Relaxed structures: SrHfCu10

One point defect at a time was put into SrHfCu10: Cu vacancy (site 1 of 3); Cu vacancy (site 2 of 3); Cu vacancy (site 3 of 3). The perfect cell has 36 atoms. Its lattice was held, and the atoms relaxed.

SrHfCu10 (P6/mmm), relaxed in r2SCAN (VASP):
{"group": "P6/mmm", "cell": {"a": 4.963, "c": 8.136}, "sites": [["Cu", "2c", "1/3", "2/3", 0], ["Cu", "2d", "1/3", "2/3", 0.5], ["Cu", "6i", 0, 0.5, 0.2441], ["Hf", "1a", 0, 0, 0], ["Sr", "1b", 0, 0, 0.5]]}

A neutral Cu vacancy (site 1 of 3) in SrHfCu10 (P6/mmm), 36-atom cell, relaxed in r2SCAN (VASP):
{"group": "P-62m", "cell": {"a": 8.596, "c": 8.136}, "sites": [["Cu", "1b", 0, 0, 0.5], ["Cu", "2c", "1/3", "2/3", 0], ["Cu", "2d", "1/3", "2/3", 0.5], ["Cu", "3f", 0, 0.6519, 0], ["Cu", "3g", 0, 0.6681, 0.5], ["Cu", "6i", 0, 0.8368, 0.2298], ["Cu", "12l", 0.1686, 0.6712, 0.2453], ["Hf", "3f", 0, 0.3199, 0], ["Sr", "3g", 0, 0.3332, 0.5]]}

A neutral Cu vacancy (site 1 of 3) in SrHfCu10 (P6/mmm), 36-atom cell, relaxed in PBEsol (VASP):
{"group": "P-62m", "cell": {"a": 8.561, "c": 8.067}, "sites": [["Cu", "1b", 0, 0, 0.5], ["Cu", "2c", "1/3", "2/3", 0], ["Cu", "2d", "1/3", "2/3", 0.5], ["Cu", "3f", 0, 0.6514, 0], ["Cu", "3g", 0, 0.6691, 0.5], ["Cu", "6i", 0, 0.8368, 0.2296], ["Cu", "12l", 0.1686, 0.6712, 0.2459], ["Hf", "3f", 0, 0.32, 0], ["Sr", "3g", 0, 0.3335, 0.5]]}

A neutral Cu vacancy (site 2 of 3) in SrHfCu10 (P6/mmm), 36-atom cell, relaxed in r2SCAN (VASP):
{"group": "Cmm2", "cell": {"a": 8.596, "b": 14.888, "c": 8.136}, "sites": [["Cu", "2a", 0, 0, 0.7558], ["Cu", "4c", 0.25, 0.25, 0.2451], ["Cu", "4c", 0.25, 0.25, 0.7574], ["Cu", "4d", 0.1551, 0, 0.0113], ["Cu", "4d", 0.1765, 0, 0.5059], ["Cu", "4e", 0, 0.3314, 0.2467], ["Cu", "4e", 0, 0.3328, 0.7586], ["Cu", "8f", 0.1658, 0.3314, 0.5037], ["Cu", "8f", 0.1678, 0.3341, 0.0043], ["Cu", "8f", 0.2455, 0.4188, 0.2472], ["Cu", "8f", 0.2488, 0.0833, 0.7612], ["Hf", "2b", 0, 0.5, 0.9861], ["Hf", "4e", 0, 0.1694, 0.9691], ["Sr", "2b", 0, 0.5, 0.4996], ["Sr", "4e", 0, 0.1617, 0.4801]]}

A neutral Cu vacancy (site 2 of 3) in SrHfCu10 (P6/mmm), 36-atom cell, relaxed in PBEsol (VASP):
{"group": "Cmm2", "cell": {"a": 8.561, "b": 14.828, "c": 8.067}, "sites": [["Cu", "2a", 0, 0, 0.7546], ["Cu", "4c", 0.25, 0.25, 0.2458], ["Cu", "4c", 0.25, 0.25, 0.7571], ["Cu", "4d", 0.1548, 0, 0.0102], ["Cu", "4d", 0.1744, 0, 0.5042], ["Cu", "4e", 0, 0.3322, 0.2472], ["Cu", "4e", 0, 0.3331, 0.758], ["Cu", "8f", 0.1663, 0.3322, 0.5032], ["Cu", "8f", 0.1676, 0.3341, 0.004], ["Cu", "8f", 0.2484, 0.4184, 0.2471], ["Cu", "8f", 0.2487, 0.0832, 0.7604], ["Hf", "2b", 0, 0.5, 0.9876], ["Hf", "4e", 0, 0.1694, 0.9726], ["Sr", "2b", 0, 0.5, 0.4986], ["Sr", "4e", 0, 0.1629, 0.4828]]}

A neutral Cu vacancy (site 3 of 3) in SrHfCu10 (P6/mmm), 36-atom cell, spin-polarized, relaxed in r2SCAN (VASP):
{"group": "P-62m", "cell": {"a": 8.596, "c": 8.136}, "sites": [["Cu", "1a", 0, 0, 0], ["Cu", "2c", "1/3", "2/3", 0], ["Cu", "2d", "1/3", "2/3", 0.5], ["Cu", "3f", 0, 0.6551, 0], ["Cu", "3g", 0, 0.6357, 0.5], ["Cu", "6i", 0, 0.8302, 0.2335], ["Cu", "12l", 0.1657, 0.6625, 0.2454], ["Hf", "3f", 0, 0.3304, 0], ["Sr", "3g", 0, 0.298, 0.5]]}

A neutral Cu vacancy (site 3 of 3) in SrHfCu10 (P6/mmm), 36-atom cell, spin-polarized, relaxed in PBEsol (VASP):
{"group": "P-62m", "cell": {"a": 8.561, "c": 8.067}, "sites": [["Cu", "1a", 0, 0, 0], ["Cu", "2c", "1/3", "2/3", 0], ["Cu", "2d", "1/3", "2/3", 0.5], ["Cu", "3f", 0, 0.6571, 0], ["Cu", "3g", 0, 0.6394, 0.5], ["Cu", "6i", 0, 0.8309, 0.2366], ["Cu", "12l", 0.1661, 0.6637, 0.2455], ["Hf", "3f", 0, 0.3307, 0], ["Sr", "3g", 0, 0.3016, 0.5]]}
